Relaxed structures: ZrCl

Sheets with different numbers of (0001) layers were taken from layered ZrCl, stacked as in the bulk. Each sheet stands free in vacuum, and its atoms and in-plane lattice relaxed.

ZrCl (P-3m1), relaxed in r2SCAN+D3(BJ):
{"group": "P-3m1", "cell": {"a": 3.332, "c": 9.172}, "sites": [["Cl", "2d", "1/3", "2/3", 0.6681], ["Zr", "2d", "1/3", "2/3", 0.1363]]}

ZrCl (P-3m1), relaxed in rVV10:
{"group": "P-3m1", "cell": {"a": 3.362, "c": 9.207}, "sites": [["Cl", "2d", "1/3", "2/3", 0.6653], ["Zr", "2d", "1/3", "2/3", 0.1368]]}

A sheet of ZrCl (P-3m1), 1 layer, relaxed in r2SCAN+D3(BJ):
4
Lattice="3.3345 0 0 -1.6672 2.8877 0 0 0 19.1628" pbc="T T F"
Cl 1.667 0.963 6.533
Zr 0 1.925 8.33
Zr 1.667 0.963 10.832
Cl 0 1.925 12.63

A sheet of ZrCl (P-3m1), 1 layer, relaxed in rVV10:
4
Lattice="3.362 0 0 -1.681 2.9115 0 0 0 19.1628" pbc="T T F"
Cl 1.681 0.971 6.497
Zr 0 1.941 8.322
Zr 1.681 0.971 10.841
Cl 0 1.941 12.665

A sheet of ZrCl (P-3m1), 2 layers, relaxed in r2SCAN+D3(BJ):
8
Lattice="3.3331 0 0 -1.6665 2.8865 0 0 0 28.3696" pbc="T T F"
Cl 1.667 0.962 6.551
Zr 0 1.924 8.349
Zr 1.667 0.962 10.851
Cl 0 1.924 12.644
Cl 1.667 0.962 15.725
Zr 0 1.924 17.519
Zr 1.667 0.962 20.02
Cl 0 1.924 21.818

A sheet of ZrCl (P-3m1), 2 layers, relaxed in rVV10:
8
Lattice="3.3622 0 0 -1.6811 2.9118 0 0 0 28.3696" pbc="T T F"
Cl 1.681 0.971 6.497
Zr 0 1.941 8.321
Zr 1.681 0.971 10.84
Cl 0 1.941 12.662
Cl 1.681 0.971 15.708
Zr 0 1.941 17.529
Zr 1.681 0.971 20.049
Cl 0 1.941 21.873

A sheet of ZrCl (P-3m1), 3 layers, relaxed in r2SCAN+D3(BJ):
12
Lattice="3.3325 0 0 -1.6663 2.8861 0 0 0 37.5764" pbc="T T F"
Cl 1.666 0.962 6.564
Zr 0 1.924 8.362
Zr 1.666 0.962 10.864
Cl 0 1.924 12.658
Cl 1.666 0.962 15.744
Zr 0 1.924 17.538
Zr 1.666 0.962 20.039
Cl 0 1.924 21.832
Cl 1.666 0.962 24.919
Zr 0 1.924 26.713
Zr 1.666 0.962 29.214
Cl 0 1.924 31.013

A sheet of ZrCl (P-3m1), 3 layers, relaxed in rVV10:
12
Lattice="3.3619 0 0 -1.6809 2.9115 0 0 0 37.5764" pbc="T T F"
Cl 1.681 0.97 6.519
Zr 0 1.941 8.343
Zr 1.681 0.97 10.863
Cl 0 1.941 12.684
Cl 1.681 0.97 15.707
Zr 0 1.941 17.528
Zr 1.681 0.97 20.048
Cl 0 1.941 21.869
Cl 1.681 0.97 24.892
Zr 0 1.941 26.714
Zr 1.681 0.97 29.234
Cl 0 1.941 31.057
